Relaxed structures: TaSiC2

One point defect at a time was put into TaSiC2: C vacancy (site 4 of 6); Ta vacancy (site 2 of 3). The perfect cell has 36 atoms. Its lattice was held, and the atoms relaxed.

TaSiC2 (P3m1), relaxed in LDA (VASP):
{"group": "P3m1", "cell": {"a": 3.183, "c": 16.387}, "sites": [["C", "1a", 0, 0, 0.3583], ["C", "1a", 0, 0, 0.8721], ["C", "1b", "1/3", "2/3", 0.0562], ["C", "1b", "1/3", "2/3", 0.7218], ["C", "1c", "2/3", "1/3", 0.2073], ["C", "1c", "2/3", "1/3", 0.5405], ["Si", "1b", "1/3", "2/3", 0.1719], ["Si", "1b", "1/3", "2/3", 0.8371], ["Si", "1c", "2/3", "1/3", 0.3241], ["Ta", "1a", 0, 0, 0.0022], ["Ta", "1a", 0, 0, 0.4888], ["Ta", "1c", "2/3", "1/3", 0.6658]]}

A neutral C vacancy (site 4 of 6) in TaSiC2 (P3m1), 36-atom cell, relaxed in LDA (VASP):
{"group": "P31m", "cell": {"a": 5.513, "c": 16.387}, "sites": [["C", "1a", 0, 0, 0.4423], ["C", "2b", "1/3", "2/3", 0.4647], ["C", "2b", "1/3", "2/3", 0.7936], ["C", "3c", 0, 0.3387, 0.9452], ["C", "3c", 0, 0.348, 0.2783], ["C", "3c", 0, 0.6577, 0.644], ["C", "3c", 0, 0.6673, 0.1291], ["Si", "1a", 0, 0, 0.6431], ["Si", "2b", "1/3", "2/3", 0.6778], ["Si", "3c", 0, 0.3353, 0.1634], ["Si", "3c", 0, 0.3491, 0.8331], ["Ta", "1a", 0, 0, 0.323], ["Ta", "2b", "1/3", "2/3", 0.3383], ["Ta", "3c", 0, 0.6729, 0.9996], ["Ta", "3c", 0, 0.6847, 0.5112]]}

A neutral Ta vacancy (site 2 of 3) in TaSiC2 (P3m1), 36-atom cell, relaxed in LDA (VASP):
{"group": "P31m", "cell": {"a": 5.513, "c": 16.387}, "sites": [["C", "1a", 0, 0, 0.1297], ["C", "1a", 0, 0, 0.6472], ["C", "2b", "1/3", "2/3", 0.1289], ["C", "2b", "1/3", "2/3", 0.6383], ["C", "3c", 0, 0.3331, 0.4598], ["C", "3c", 0, 0.3355, 0.7915], ["C", "3c", 0, 0.6679, 0.9439], ["C", "3c", 0, 0.6684, 0.2806], ["Si", "3c", 0, 0.3299, 0.6719], ["Si", "3c", 0, 0.6661, 0.1651], ["Si", "3c", 0, 0.6677, 0.826], ["Ta", "1a", 0, 0, 0.9997], ["Ta", "2b", "1/3", "2/3", 0.5071], ["Ta", "2b", "1/3", "2/3", 0.9981], ["Ta", "3c", 0, 0.3348, 0.3376]]}
